Relaxed structures: FePt3Ni12

One point defect at a time was put into FePt3Ni12: Ni vacancy (next to 8 Ni and 4 Pt); Pt vacancy (site 1 of 2); Pt vacancy (site 2 of 2). The perfect cell has 32 atoms. Its lattice was held, and the atoms relaxed.

FePt3Ni12 (I4/mmm), spin-polarized, relaxed in r2SCAN:
{"group": "I4/mmm", "cell": {"a": 5.1, "c": 14.36}, "sites": [["Fe", "2b", 0, 0, 0.5], ["Ni", "4c", 0, 0.5, 0], ["Ni", "4d", 0, 0.5, 0.25], ["Ni", "16m", 0.2464, 0.2464, 0.3772], ["Pt", "2a", 0, 0, 0], ["Pt", "4e", 0, 0, 0.2515]]}

FePt3Ni12 (I4/mmm), spin-polarized, relaxed in PBEsol:
{"group": "I4/mmm", "cell": {"a": 5.059, "c": 14.277}, "sites": [["Fe", "2b", 0, 0, 0.5], ["Ni", "4c", 0, 0.5, 0], ["Ni", "4d", 0, 0.5, 0.25], ["Ni", "16m", 0.2459, 0.2459, 0.3776], ["Pt", "2a", 0, 0, 0], ["Pt", "4e", 0, 0, 0.2501]]}

A neutral Ni vacancy (next to 8 Ni and 4 Pt) in FePt3Ni12 (I4/mmm), 32-atom cell, spin-polarized, relaxed in r2SCAN:
{"group": "C222", "cell": {"a": 7.213, "b": 14.36, "c": 7.213}, "sites": [["Fe", "4k", 0.25, 0.25, 0.2502], ["Ni", "2a", 0, 0, 0], ["Ni", "2b", 0, 0.5, 0], ["Ni", "2d", 0, 0, 0.5], ["Ni", "4g", 0, 0.2486, 0], ["Ni", "4h", 0, 0.2514, 0.5], ["Ni", "8l", 0.003, 0.3731, 0.2492], ["Ni", "8l", 0.0039, 0.1269, 0.2512], ["Ni", "8l", 0.2485, 0.3731, 0.0043], ["Ni", "8l", 0.2493, 0.127, 0.4974], ["Pt", "4k", 0.25, 0.25, 0.7502], ["Pt", "8l", 0.2452, 0.4986, 0.2548]]}

A neutral Ni vacancy (next to 8 Ni and 4 Pt) in FePt3Ni12 (I4/mmm), 32-atom cell, spin-polarized, relaxed in PBEsol:
{"group": "C222", "cell": {"a": 7.154, "b": 14.277, "c": 7.154}, "sites": [["Fe", "4k", 0.25, 0.25, 0.2495], ["Ni", "2a", 0, 0, 0], ["Ni", "2b", 0, 0.5, 0], ["Ni", "2d", 0, 0, 0.5], ["Ni", "4g", 0, 0.249, 0], ["Ni", "4h", 0, 0.2507, 0.5], ["Ni", "8l", 0.0039, 0.3724, 0.2498], ["Ni", "8l", 0.0043, 0.1269, 0.2509], ["Ni", "8l", 0.2486, 0.3733, 0.0045], ["Ni", "8l", 0.2498, 0.3722, 0.4964], ["Pt", "4k", 0.25, 0.25, 0.7506], ["Pt", "8l", 0.2444, 0.4999, 0.2559]]}

A neutral Pt vacancy (site 1 of 2) in FePt3Ni12 (I4/mmm), 32-atom cell, spin-polarized, relaxed in r2SCAN:
{"group": "Cmmm", "cell": {"a": 7.213, "b": 14.36, "c": 7.213}, "sites": [["Fe", "2b", 0, 0.5, 0], ["Fe", "2d", 0, 0, 0.5], ["Ni", "8m", 0.25, 0.25, 0.2494], ["Ni", "8n", 0, 0.1187, 0.2458], ["Ni", "8n", 0, 0.3771, 0.2451], ["Ni", "8o", 0.2469, 0, 0.2458], ["Ni", "8p", 0.2455, 0.12, 0], ["Ni", "8q", 0.2443, 0.1219, 0.5], ["Pt", "2c", 0, 0.5, 0.5], ["Pt", "4i", 0, 0.2503, 0], ["Pt", "4j", 0, 0.2485, 0.5]]}

A neutral Pt vacancy (site 1 of 2) in FePt3Ni12 (I4/mmm), 32-atom cell, spin-polarized, relaxed in PBEsol:
{"group": "Cmmm", "cell": {"a": 7.154, "b": 14.277, "c": 7.154}, "sites": [["Fe", "2b", 0, 0.5, 0], ["Fe", "2d", 0, 0, 0.5], ["Ni", "8m", 0.25, 0.25, 0.2494], ["Ni", "8n", 0, 0.1182, 0.2457], ["Ni", "8n", 0, 0.3776, 0.2447], ["Ni", "8o", 0.2465, 0, 0.2455], ["Ni", "8p", 0.2457, 0.1191, 0], ["Ni", "8q", 0.2439, 0.1216, 0.5], ["Pt", "2c", 0, 0.5, 0.5], ["Pt", "4i", 0, 0.2498, 0], ["Pt", "4j", 0, 0.2491, 0.5]]}

A neutral Pt vacancy (site 2 of 2) in FePt3Ni12 (I4/mmm), 32-atom cell, spin-polarized, relaxed in r2SCAN:
{"group": "Amm2", "cell": {"a": 7.213, "b": 7.213, "c": 14.36}, "sites": [["Fe", "2a", 0, 0, 0.4995], ["Fe", "2b", 0.5, 0, 0.0008], ["Ni", "4c", 0.2485, 0, 0.6229], ["Ni", "4c", 0.2498, 0, 0.3741], ["Ni", "4c", 0.2523, 0, 0.8775], ["Ni", "4c", 0.2603, 0, 0.1263], ["Ni", "4d", 0, 0.2452, 0.3772], ["Ni", "4d", 0, 0.2477, 0.6232], ["Ni", "4e", 0.5, 0.2402, 0.1257], ["Ni", "4e", 0.5, 0.2473, 0.3741], ["Ni", "8f", 0.2515, 0.2491, 0.0007], ["Ni", "8f", 0.2548, 0.2456, 0.249], ["Pt", "2a", 0, 0, 0], ["Pt", "2a", 0, 0, 0.2509], ["Pt", "2a", 0, 0, 0.7483], ["Pt", "2b", 0.5, 0, 0.4979], ["Pt", "2b", 0.5, 0, 0.7521]]}

A neutral Pt vacancy (site 2 of 2) in FePt3Ni12 (I4/mmm), 32-atom cell, spin-polarized, relaxed in PBEsol:
{"group": "Amm2", "cell": {"a": 7.154, "b": 7.154, "c": 14.277}, "sites": [["Fe", "2a", 0, 0, 0.4988], ["Fe", "2b", 0.5, 0, 0.9998], ["Ni", "4c", 0.2476, 0, 0.6227], ["Ni", "4c", 0.2505, 0, 0.3744], ["Ni", "4c", 0.2533, 0, 0.8777], ["Ni", "4c", 0.2607, 0, 0.1259], ["Ni", "4d", 0, 0.2449, 0.3773], ["Ni", "4d", 0, 0.2467, 0.6228], ["Ni", "4e", 0.5, 0.2408, 0.1254], ["Ni", "4e", 0.5, 0.2478, 0.3747], ["Ni", "8f", 0.2514, 0.2493, 0.0005], ["Ni", "8f", 0.2553, 0.2449, 0.2495], ["Pt", "2a", 0, 0, 0.0008], ["Pt", "2a", 0, 0, 0.2496], ["Pt", "2a", 0, 0, 0.7497], ["Pt", "2b", 0.5, 0, 0.4991], ["Pt", "2b", 0.5, 0, 0.751]]}
